Relaxed structures: Hf2NbC3

Films of Hf2NbC3 with (001) faces were cut to different thicknesses. Each has the bulk's composition, and bare surfaces. The in-plane lattice was held at the bulk's, and all atoms relaxed.

The (001) surface of Hf2NbC3 (I4/mmm), 6.8 Å film, relaxed in r2SCAN (VASP):
6
Lattice="3.241 0 0 0 3.241 0 0 0 17.5224" pbc="T T F"
C 0 0 6.487
Hf 1.621 1.621 6.575
Nb 0 0 8.761
C 1.621 1.621 8.761
Hf 1.621 1.621 10.948
C 0 0 11.035

The (001) surface of Hf2NbC3 (I4/mmm), 6.8 Å film, relaxed in PBEsol (VASP):
6
Lattice="3.2197 0 0 0 3.2197 0 0 0 17.5224" pbc="T T F"
C 0 0 6.496
Hf 1.61 1.61 6.588
Nb 0 0 8.761
C 1.61 1.61 8.761
Hf 1.61 1.61 10.935
C 0 0 11.026

The (001) surface of Hf2NbC3 (I4/mmm), 13.6 Å film, relaxed in r2SCAN (VASP):
12
Lattice="3.241 0 0 0 3.241 0 0 0 24.3335" pbc="T T F"
C 0 0 6.5
Hf 1.621 1.621 6.556
C 1.621 1.621 8.729
Nb 0 0 8.789
C 0 0 10.984
Hf 1.621 1.621 11.026
Hf 0 0 13.308
C 1.621 1.621 13.349
Nb 1.621 1.621 15.545
C 0 0 15.605
Hf 0 0 17.777
C 1.621 1.621 17.833

The (001) surface of Hf2NbC3 (I4/mmm), 13.6 Å film, relaxed in PBEsol (VASP):
12
Lattice="3.2197 0 0 0 3.2197 0 0 0 24.3335" pbc="T T F"
C 0 0 6.528
Hf 1.61 1.61 6.59
Nb 0 0 8.805
C 1.61 1.61 8.751
C 0 0 10.99
Hf 1.61 1.61 11.03
Hf 0 0 13.304
C 1.61 1.61 13.344
Nb 1.61 1.61 15.529
C 0 0 15.582
Hf 0 0 17.744
C 1.61 1.61 17.805

The (001) surface of Hf2NbC3 (I4/mmm), 20.4 Å film, relaxed in r2SCAN (VASP):
18
Lattice="3.241 0 0 0 3.241 0 0 0 31.1446" pbc="T T F"
C 0 0 6.463
Hf 1.621 1.621 6.529
Nb 0 0 8.75
C 1.621 1.621 8.704
C 0 0 10.972
Hf 1.621 1.621 10.993
Hf 0 0 13.289
C 1.621 1.621 13.334
C 0 0 15.572
Nb 1.621 1.621 15.572
C 1.621 1.621 17.811
Hf 0 0 17.855
C 0 0 20.172
Hf 1.621 1.621 20.152
Nb 0 0 22.395
C 1.621 1.621 22.44
Hf 1.621 1.621 24.616
C 0 0 24.682

The (001) surface of Hf2NbC3 (I4/mmm), 20.4 Å film, relaxed in PBEsol (VASP):
18
Lattice="3.2197 0 0 0 3.2197 0 0 0 31.1446" pbc="T T F"
C 0 0 6.514
Hf 1.61 1.61 6.587
C 1.61 1.61 8.75
Nb 0 0 8.792
C 0 0 11
Hf 1.61 1.61 11.021
Hf 0 0 13.304
C 1.61 1.61 13.35
C 0 0 15.572
Nb 1.61 1.61 15.572
Hf 0 0 17.84
C 1.61 1.61 17.795
C 0 0 20.145
Hf 1.61 1.61 20.123
Nb 0 0 22.352
C 1.61 1.61 22.395
C 0 0 24.631
Hf 1.61 1.61 24.558
